Relaxed structures: CoSn2

In CoSn2, one Co atom in 8 was replaced by Ga, Ge or As. All runs used one cell of 24 atoms, in which the atoms and the lattice relaxed.

Ga substituting for Co in CoSn2 (I4/mcm), 1 in 8, relaxed in r2SCAN:
{"group": "I422", "cell": {"a": 9.049, "c": 10.996}, "sites": [["Co", "2b", 0, 0, 0.5], ["Co", "4c", 0, 0.5, 0], ["Co", "4d", 0, 0.5, 0.25], ["Co", "4e", 0, 0, 0.2141], ["Ga", "2a", 0, 0, 0], ["Sn", "16k", 0.0842, 0.2459, 0.3743], ["Sn", "16k", 0.0862, 0.2671, 0.8697]]}

Ga substituting for Co in CoSn2 (I4/mcm), 1 in 8, relaxed in PBEsol:
{"group": "I422", "cell": {"a": 9.004, "c": 10.902}, "sites": [["Co", "2b", 0, 0, 0.5], ["Co", "4c", 0, 0.5, 0], ["Co", "4d", 0, 0.5, 0.25], ["Co", "4e", 0, 0, 0.219], ["Ga", "2a", 0, 0, 0], ["Sn", "16k", 0.0843, 0.246, 0.3737], ["Sn", "16k", 0.0868, 0.2661, 0.8707]]}

Ge substituting for Co in CoSn2 (I4/mcm), 1 in 8, relaxed in r2SCAN:
{"group": "I422", "cell": {"a": 9.07, "c": 11.029}, "sites": [["Co", "2b", 0, 0, 0.5], ["Co", "4c", 0, 0.5, 0], ["Co", "4d", 0, 0.5, 0.25], ["Co", "4e", 0, 0, 0.2066], ["Ge", "2a", 0, 0, 0], ["Sn", "16k", 0.0841, 0.2457, 0.374], ["Sn", "16k", 0.0872, 0.2692, 0.8704]]}

Ge substituting for Co in CoSn2 (I4/mcm), 1 in 8, relaxed in PBEsol:
{"group": "I422", "cell": {"a": 9.02, "c": 10.924}, "sites": [["Co", "2b", 0, 0, 0.5], ["Co", "4c", 0, 0.5, 0], ["Co", "4d", 0, 0.5, 0.25], ["Co", "4e", 0, 0, 0.2143], ["Ge", "2a", 0, 0, 0], ["Sn", "16k", 0.0839, 0.2456, 0.3731], ["Sn", "16k", 0.0876, 0.2677, 0.8714]]}

As substituting for Co in CoSn2 (I4/mcm), 1 in 8, relaxed in r2SCAN:
{"group": "I422", "cell": {"a": 9.009, "c": 11.157}, "sites": [["As", "2a", 0, 0, 0], ["Co", "2b", 0, 0, 0.5], ["Co", "4c", 0, 0.5, 0], ["Co", "4d", 0, 0.5, 0.25], ["Co", "4e", 0, 0, 0.2474], ["Sn", "16k", 0.0844, 0.2636, 0.8659], ["Sn", "16k", 0.0849, 0.2487, 0.3771]]}

As substituting for Co in CoSn2 (I4/mcm), 1 in 8, relaxed in PBEsol:
{"group": "I422", "cell": {"a": 8.969, "c": 11.06}, "sites": [["As", "2a", 0, 0, 0], ["Co", "2b", 0, 0, 0.5], ["Co", "4c", 0, 0.5, 0], ["Co", "4d", 0, 0.5, 0.25], ["Co", "4e", 0, 0, 0.2465], ["Sn", "16k", 0.0848, 0.2487, 0.3765], ["Sn", "16k", 0.0849, 0.2632, 0.8671]]}
